Relaxed structures: K3Ir2O6

One point defect at a time was put into K3Ir2O6: Ir vacancy (site 1 of 3); Ir vacancy (site 2 of 3). The perfect cell has 44 atoms. Its lattice was held, and the atoms relaxed.

A neutral Ir vacancy (site 1 of 3) in K3Ir2O6 (R-3), 44-atom cell, spin-polarized, relaxed in r2SCAN:
{"group": "R-3", "cell": {"a": 10.813, "c": 21.179}, "sites": [["Ir", "3b", 0, 0, 0.5], ["Ir", "6c", 0, 0, 0.1161], ["Ir", "6c", 0, 0, 0.2509], ["Ir", "6c", 0, 0, 0.375], ["K", "18f", 0.0154, 0.3997, 0.3302], ["K", "18f", 0.0275, 0.3904, 0.8384], ["O", "18f", 0.0201, 0.1418, 0.812], ["O", "18f", 0.0248, 0.1509, 0.3123], ["O", "18f", 0.031, 0.1613, 0.0743], ["O", "18f", 0.0348, 0.1522, 0.5621]]}

A neutral Ir vacancy (site 1 of 3) in K3Ir2O6 (R-3), 44-atom cell, spin-polarized, relaxed in PBEsol:
{"group": "R-3", "cell": {"a": 10.759, "c": 21.17}, "sites": [["Ir", "3b", 0, 0, 0.5], ["Ir", "6c", 0, 0, 0.1153], ["Ir", "6c", 0, 0, 0.2509], ["Ir", "6c", 0, 0, 0.3762], ["K", "18f", 0.0174, 0.3997, 0.3294], ["K", "18f", 0.028, 0.3917, 0.8365], ["O", "18f", 0.0191, 0.1396, 0.8136], ["O", "18f", 0.0235, 0.1497, 0.3138], ["O", "18f", 0.0296, 0.1613, 0.0731], ["O", "18f", 0.0331, 0.1531, 0.5619]]}

A neutral Ir vacancy (site 2 of 3) in K3Ir2O6 (R-3), 44-atom cell, spin-polarized, relaxed in r2SCAN:
{"group": "R-3", "cell": {"a": 10.813, "c": 21.179}, "sites": [["Ir", "3a", 0, 0, 0], ["Ir", "6c", 0, 0, 0.1239], ["Ir", "6c", 0, 0, 0.2462], ["Ir", "6c", 0, 0, 0.378], ["K", "18f", 0.025, 0.3994, 0.5804], ["K", "18f", 0.0254, 0.3984, 0.078], ["O", "18f", 0.0213, 0.1488, 0.061], ["O", "18f", 0.0224, 0.1583, 0.5803], ["O", "18f", 0.0275, 0.1456, 0.3083], ["O", "18f", 0.0278, 0.1525, 0.8145]]}

A neutral Ir vacancy (site 2 of 3) in K3Ir2O6 (R-3), 44-atom cell, spin-polarized, relaxed in PBEsol:
{"group": "R-3", "cell": {"a": 10.759, "c": 21.17}, "sites": [["Ir", "3a", 0, 0, 0], ["Ir", "6c", 0, 0, 0.1234], ["Ir", "6c", 0, 0, 0.2454], ["Ir", "6c", 0, 0, 0.377], ["K", "18f", 0.025, 0.3999, 0.5808], ["K", "18f", 0.0259, 0.3991, 0.0788], ["O", "18f", 0.0212, 0.1494, 0.0614], ["O", "18f", 0.0222, 0.1586, 0.5807], ["O", "18f", 0.0277, 0.1531, 0.8156], ["O", "18f", 0.0279, 0.1452, 0.3084]]}
